Relaxed structures: V2O5

One point defect at a time was put into V2O5: V vacancy (4-fold site); He interstitial; H interstitial. The perfect cell has 28 atoms. Its lattice was held, and the atoms relaxed.

V2O5 (Cc), relaxed in r2SCAN+D3(BJ)-ATM:
{"group": "Cc", "cell": {"a": 7.248, "b": 7.344, "c": 8.839, "beta": 93.5}, "sites": [["O", "4a", 0.1012, 0.1027, 0.6809], ["O", "4a", 0.1744, 0.1547, 0.9645], ["O", "4a", 0.3465, 0.3308, 0.6144], ["O", "4a", 0.405, 0.3964, 0.9002], ["O", "4a", 0.4589, 0.0502, 0.7955], ["V", "4a", 0.0064, 0.0295, 0.039], ["V", "4a", 0.306, 0.2012, 0.7897]]}

A neutral He interstitial in V2O5 (Cc), 28-atom cell, relaxed in r2SCAN (doubtful: the cells may differ in a second way, such as a distortion that only some of them made, so their differences needn't come from the stated change):
29
Lattice="7.1749 0 1.521 0 -7.4191 0 -1.4105 3.7095 -9.3746" pbc="T T T"
V 2.177 0.159 -8.263
O -0.788 -4.293 -7.666
O 1.026 1.33 -7.749
V 5.712 -3.517 -7.501
O 4.266 -2.733 -7.04
O 2.473 -0.914 -6.994
V 0.331 2.361 -6.387
O 1.438 -3.985 -6.096
V 3.559 -1.705 -5.654
O 4.637 -0.605 -5.386
O 0.695 0.924 -5.231
O 4.027 -3.072 -4.483
O 2.161 -1.307 -4.474
V 1.014 -0.157 -3.963
O 6.139 -4.653 -3.63
O -0.419 -0.965 -3.466
V 4.691 -3.911 -3.159
O 3.59 -5.107 -2.62
O 1.638 0.681 -2.631
O 0.229 -3.254 -2.156
O 5.013 -2.83 -1.888
V 2.616 -5.914 -1.263
He 5.974 -5.651 -0.695
O 3.555 0.38 -0.712
V 6.26 -2.187 -0.633
O 1.052 -6.072 -0.225
O 2.973 -4.404 -0.227
O 6.812 -0.943 0.648
O 5.039 -2.78 0.672

A neutral He interstitial in V2O5 (Cc), 28-atom cell, relaxed in PBEsol:
29
Lattice="7.2282 0 1.6022 0 -7.4857 0 -1.4989 3.7428 -9.5076" pbc="T T T"
V 2.106 0.111 -8.334
O 0.819 1.133 -7.83
O -0.971 2.943 -7.849
V 5.686 -3.601 -7.535
O 4.372 -2.643 -6.99
O 2.597 -0.829 -7.014
V 0.12 2.212 -6.51
O 1.208 -4.169 -6.26
V 3.684 -1.558 -5.663
O 4.772 -0.451 -5.427
O 0.541 0.872 -5.278
O 2.285 -1.136 -4.496
O 4.124 -2.888 -4.434
V 1.014 -0.126 -3.989
O 5.95 -4.853 -3.732
O -0.312 -1.084 -3.466
V 4.662 -3.896 -3.175
O 1.547 0.82 -2.689
O 3.383 -4.908 -2.644
O 0.187 -3.263 -1.922
O 5.196 -2.956 -1.873
V 2.634 -5.963 -1.329
O 3.678 0.379 -1.067
He 5.992 -5.651 -0.559
V 6.281 -2.199 -0.538
O 1.208 -6.332 -0.175
O 3.091 -4.637 -0.096
O 4.915 -2.687 0.649
O 6.681 -0.865 0.7

A neutral He interstitial in V2O5 (Cc), 28-atom cell, relaxed in r2SCAN+D3(BJ)-ATM (doubtful: the cells may differ in a second way, such as a distortion that only some of them made, so their differences needn't come from the stated change):
29
Lattice="7.1072 0 1.422 0 -7.3444 0 -1.2929 3.6722 -9.2563" pbc="T T T"
V 2.256 0.204 -8.213
O 1.152 1.419 -7.703
O -0.69 -4.169 -7.539
V 5.749 -3.433 -7.502
O 4.266 -2.7 -7.08
O 2.465 -0.902 -6.957
V 0.445 2.391 -6.305
O 1.548 -3.882 -5.986
V 3.554 -1.736 -5.645
O 4.634 -0.645 -5.344
O 0.792 0.908 -5.211
O 4.029 -3.143 -4.532
O 2.172 -1.368 -4.441
V 1.045 -0.193 -3.945
O 6.195 -4.595 -3.614
O -0.413 -0.964 -3.47
V 4.704 -3.924 -3.179
O 3.652 -5.157 -2.626
O 1.663 0.614 -2.591
O 0.265 -3.246 -2.161
O 4.945 -2.802 -1.925
V 2.613 -5.848 -1.253
He 5.949 -5.624 -0.785
V 6.229 -2.178 -0.708
O 3.519 0.401 -0.594
O 2.926 -4.269 -0.324
O 1.013 -5.929 -0.243
O 6.805 -0.927 0.544
O 5.046 -2.772 0.636

A neutral H interstitial in V2O5 (Cc), 28-atom cell, spin-polarized, relaxed in r2SCAN:
29
Lattice="7.1749 0 1.521 0 -7.4191 0 -1.4105 3.7095 -9.3746" pbc="T T T"
V -1.201 -3.65 -8.98
V 1.902 0.033 -8.337
H 5.134 -1.394 -7.804
O 0.485 0.697 -7.635
O -0.644 3.011 -7.596
O 2.838 -0.834 -7.187
O 5.083 -2.05 -7.083
V 0.159 1.882 -6.236
O 1.543 2.56 -5.964
V 3.719 -1.395 -5.65
O 4.454 -0.124 -5.102
O 0.108 0.438 -5.076
O 4.365 -2.848 -4.735
O 2.154 -1.459 -4.741
V 1.054 -0.402 -3.917
O 6.135 -4.668 -3.586
V 4.789 -3.682 -3.272
O 1.978 0.715 -3.048
O 0.102 -1.306 -2.871
O 3.503 -4.671 -2.735
O 5.181 -2.634 -2.014
V 2.896 -5.991 -1.586
O 4.143 0.517 -1.318
O 1.482 -6.872 -0.556
V 5.981 -2.25 -0.325
O 2.86 -4.725 -0.226
O 6.681 -3.593 0.137
O 4.263 -2.416 0.415
O 6.379 -0.983 1.054

A neutral H interstitial in V2O5 (Cc), 28-atom cell, spin-polarized, relaxed in PBEsol:
29
Lattice="7.2282 0 1.6022 0 -7.4857 0 -1.4989 3.7428 -9.5076" pbc="T T T"
V -1.3 -3.759 -9.123
V 1.928 0.007 -8.394
H 5.011 -1.549 -7.863
O 0.555 0.721 -7.677
O -0.824 2.914 -7.746
O 2.854 -0.837 -7.227
O 4.982 -2.203 -7.126
V 0.055 1.916 -6.335
O 1.353 -4.733 -6.053
V 3.744 -1.393 -5.678
O 4.596 -0.151 -5.229
O 0.116 0.528 -5.117
O 4.296 -2.819 -4.671
O 2.201 -1.267 -4.741
V 1.024 -0.308 -3.933
O 5.967 -4.784 -3.673
V 4.718 -3.727 -3.253
O 0.046 -1.328 -3
O 1.834 0.816 -2.954
O 3.397 -4.651 -2.675
O 5.255 -2.747 -1.979
V 2.846 -6.004 -1.539
O 4.102 0.548 -1.398
O 1.52 -6.931 -0.449
V 6.072 -2.305 -0.339
O 2.936 -4.807 -0.122
O 6.829 -3.621 0.114
O 4.408 -2.498 0.449
O 6.495 -1.04 1.012

A neutral H interstitial in V2O5 (Cc), 28-atom cell, spin-polarized, relaxed in r2SCAN+D3(BJ)-ATM:
29
Lattice="7.1072 0 1.422 0 -7.3444 0 -1.2929 3.6722 -9.2563" pbc="T T T"
V -1.061 -3.558 -8.85
V 1.924 0.087 -8.31
H 5.182 -1.308 -7.808
O 0.513 0.713 -7.565
O -0.47 -4.276 -7.456
O 2.845 -0.854 -7.206
O 5.139 -1.967 -7.084
V 0.277 1.881 -6.129
O 1.705 2.462 -5.86
V 3.717 -1.408 -5.673
O 4.393 -0.128 -5.076
O 0.144 0.417 -5.004
O 4.402 -2.868 -4.799
O 2.141 -1.558 -4.781
V 1.093 -0.493 -3.899
O 6.258 -4.534 -3.546
V 4.823 -3.653 -3.31
O 2.088 0.561 -3.03
O 3.588 -4.728 -2.83
O 0.138 -1.373 -2.836
O 5.062 -2.568 -2.048
V 2.934 -5.946 -1.603
O 4.182 0.541 -1.192
O 1.49 -6.759 -0.567
O 2.773 -4.561 -0.379
V 5.9 -2.217 -0.366
O 6.539 -3.592 0.1
O 4.178 -2.304 0.395
O 6.346 -0.961 0.996
